Monoclinic SrHfSb6 from first principles

SrHfSb6 was modelled from SrHfAs6 (Cm; itself made from EuAs3 by substitution) by replacing As by Sb.

Method
The geometry is from PBE (VASP, 450 eV cutoff) under symmetry constraints. Values from the machine-learned potential PET-MAD-S 1.6 follow a separate relaxation.

Computing times, on virtual CPUs of a shared server
Method | k-points | One run
PBE (VASP) | 6×6×7 | 4.8 min on 2 CPUs
r2SCAN (VASP) | 6×6×7 | 6.8 min on 6 CPUs
PET-MAD-S 1.6 | n/a | under 1 s on 1 CPU
One run is the wall time to compute the 8-atom cell from scratch, at fixed geometry with those k-points, plus any analysis of its bands, orbitals and charges, which differs between methods.

A machine-learned potential finds that this structure, once disturbed, distorts and gains at least 48 meV per atom. The density of states is a broadened average over interpolated bands, and can be 20% or more from the value at the Fermi level itself.

Structure
The crystal is monoclinic (Cm). Its primitive cell in extended XYZ format, in Å:
8
Lattice="4.7209 -4.2826 0.1953 4.7209 4.2826 0.1953 -1.9862 0 5.6726" pbc="T T T"
Sb 3.043 0 4.184
Sb 4.693 0 1.392
Sb 4.438 -2.709 4.591
Sb 4.438 2.709 4.591
Sb 2.95 2.349 1.475
Sb 2.95 -2.349 1.475
Sr 6.382 0 4.42
Hf 0.926 0 2.126

Properties
Property | PBE | PET-MAD-S 1.6
Formation energy (eV/atom) | −0.181 | −0.238
Volume per atom (Å³) | 29.09 | 28.77
Density of states at E_F (states/eV per atom) | 0.48 | n/a

It has no band gap in PBE, and the states at the Fermi level are mainly Sb p and Hf d.

Stability
At 0 K, PET-MAD-S 1.6 finds almost no stiffness against one strain.